HfTaSnSe6 (Cm)

The starting structure is that of SnSe2 (P-3m1), with 1/3 of the Sn replaced by Hf and 1/3 of the Sn replaced by Ta in one ordered arrangement.

Our DFT code relaxed the cell in r2SCAN+D3(BJ), with our DFT code's soft PAW datasets, plane waves to 500 eV, Gaussian smearing of 0.1 eV. A copy was also relaxed with rVV10 (our DFT code).

Computing times, on virtual CPUs of a shared AMD EPYC server
Method | k-points | One run
r2SCAN+D3(BJ) (our DFT code) | 9×9×4 | 3 min on 2 CPUs
r2SCAN+D3(BJ) (VASP) | 9×9×4 | not given
rVV10 (our DFT code) | 9×9×4 | 1.7 min on 2 CPUs
TM (VASP) | 9×9×4 | not given
r2SCAN+D3(BJ)-ATM+SOC (our DFT code) | 9×9×4 | 3.1 min on 6 CPUs
HSE06+D3(BJ) (our DFT code) | 9×9×4 | 1.8 min on 16 CPUs
One run is the wall time to compute the 9-atom cell from scratch, at fixed geometry with those k-points, plus any analysis of its bands, orbitals and charges, which differs between methods.

The density of states is a broadened average over interpolated bands, and can be 20% or more from the value at the Fermi level itself. The k-mesh alone can make changes of about 3% in the density of states, so its trend here is hardly resolved.

The crystal is monoclinic (Cm). Its primitive cell in extended XYZ format, in Å:
9
Lattice="0 -3.6795 0 -6.9982 1.8397 -0.1292 2.4687 0 -8.6453" pbc="T T T"
Se -3.417 0 -3.138
Se 0.267 0 -2.756
Se -4.893 -1.84 -6.03
Se -1.084 -1.84 -5.536
Se -1.915 -1.84 -0.438
Se -2.54 0 -8.418
Sn -4.485 -1.84 -8.759
Hf -3.013 0 -5.789
Ta -1.567 -1.84 -3.009

Formation energy (eV/atom): r2SCAN+D3(BJ) gives −0.936, rVV10 gives −0.750
Volume per atom (Å³): r2SCAN+D3(BJ) gives 24.87, rVV10 gives 25.71
Density of states at E_F (states/eV per atom): r2SCAN+D3(BJ) gives 0.24, rVV10 gives 0.29

It has no band gap in r2SCAN+D3(BJ), and the states at the Fermi level are mainly Ta d and Se p. It has none in HSE06+D3(BJ) either.